Computed properties of KTlIn2Cl4 (P2/m)

This crystal was modelled from RbTlIn2Cl4 (P2/m) by replacing Rb by K.

Method
We optimised the atoms and lattice with plane-wave r2SCAN in our DFT code, keeping the symmetry. We then ran G0W0@HSE06 (VASP) on the result. For comparison we relaxed it with PBEsol (our DFT code).

Computing times, on virtual CPUs of a shared AMD EPYC server
Method | k-points | One run
r2SCAN (our DFT code) | 3×5×3 | 33 s on 1 CPU
PBEsol (our DFT code) | 3×5×3 | 24 s on 1 CPU
r2SCAN+rVV10 (our DFT code) | 3×5×3 | 22 s on 1 CPU
TASK (VASP) | 3×5×3 | not given
HSE06 (VASP) | 2×3×2 | not given
DD-RSH-CAM (VASP) | 2×3×2 | not given
G0W0@HSE06 (VASP) | 2×2×2 | not given
evGW0@r2SCAN (VASP) | 2×4×2 | not given
One run is the wall time to compute the 8-atom cell from scratch, at fixed geometry with those k-points, plus any analysis of its bands, orbitals and charges, which differs between methods. One run of DD-RSH-CAM (VASP) leaves out the run for its permittivity.

The G0W0@HSE06 gap is rough, as its basis and k-mesh aren't fully converged. Spin-orbit coupling is left out of the properties listed below, though the crystal holds Tl.

Structure
{"space_group": "P2/m (No. 10)", "abc_angstrom": [7.818, 4.498, 7.833], "angles": [90, 109.28, 90], "sites": [["Cl", "2m", 0.2449, 0, 0.752], ["Cl", "2n", 0.2431, 0.5, 0.2448], ["K", "1a", 0, 0, 0], ["In", "1f", 0, 0.5, 0.5], ["In", "1g", 0.5, 0, 0.5], ["Tl", "1e", 0.5, 0.5, 0]]}

Stability
At 0 K, r2SCAN finds it unstable, with imaginary vibration at the zone centre (down to 46i cm⁻¹).

Properties
Property | r2SCAN | G0W0@HSE06 | PBEsol
Band gap (eV) | 2.26 | 3.53 | 1.73
Formation energy (eV/atom) | −1.302 | n/a | −1.119
Volume per atom (Å³) | 32.50 | n/a | 31.08
Bulk modulus (GPa) | n/a | n/a | 22
Long-wavelength refractive index | 1.98 | n/a | 2.10

In r2SCAN the gap is direct; the valence edge is mainly Cl p and In s; the conduction edge is mainly In p and Tl p. The self-consistent evGW0@r2SCAN in the program VASP gives a band gap of 3.57 eV. Local-orbital vdW-DF2 in the program SIESTA disagrees on the volume per atom, giving 35.28 Å³.